Computed properties of In2Ga2AlP5 (Cm)

The starting structure is that of InP (F-43m), with 2/5 of the In replaced by Ga and 1/5 of the In replaced by Al in one ordered arrangement.

How was it computed?
PBEsol: plane-wave DFT (VASP), gave the structure
HSE06@PBE: hybrid DFT (GPAW), at the PBEsol geometry
SevenNet-l3i5: machine-learned potential, relaxed for itself

Computing times, on virtual CPUs of a shared server
Method | k-points | One run
PBEsol (VASP) | 7×7×7 | not given
r2SCAN (VASP) | 7×7×7 | not given
HSE06@PBE (GPAW) | 4×4×4 | 9 min on 6 CPUs
SevenNet-l3i5 | n/a | under 1 s on 1 CPU
One run is the wall time to compute the 10-atom cell from scratch, at fixed geometry with those k-points, plus any analysis of its bands, orbitals and charges, which differs between methods.

The formation energy's elemental references include orthorhombic P.

Where are the atoms?
data_In2Ga2AlP5
_symmetry_space_group_name_H-M 'Cm'
_symmetry_Int_Tables_number 8
_cell_length_a 13.164
_cell_length_b 3.965
_cell_length_c 9.731
_cell_angle_alpha 90
_cell_angle_beta 119.38
_cell_angle_gamma 90
loop_
_atom_site_label
_atom_site_fract_x
_atom_site_fract_y
_atom_site_fract_z
Al1 0.7989 0 0.1999
P1 0.2146 0 0.573
P2 0.6062 0 0.1526
P3 0.9997 0 0.7313
P4 0.3906 0 0.3443
P5 0.7901 0 0.9503
Ga1 0.4016 0 0.5948
Ga2 0.1999 0 0.8049
In1 0.9958 0 0.9896
In2 0.6026 0 0.4094

What does the calculation predict?
Band gap (eV): PBEsol gives 1.36, HSE06@PBE gives 2.15
Formation energy (eV/atom): PBEsol gives −0.344, SevenNet-l3i5 gives −0.383
Volume per atom (Å³): PBEsol gives 22.13, SevenNet-l3i5 gives 22.91
Bulk modulus (GPa): SevenNet-l3i5 gives 64
Harmonic-mean hole mass (m_e): PBEsol gives 0.22

In PBEsol the gap is direct; the valence edge is mainly P p; the conduction edge is mainly P s and Ga s.

What is known of its stability?
At 0 K, SevenNet-l3i5 finds no imaginary vibration in a supercell of 40 atoms.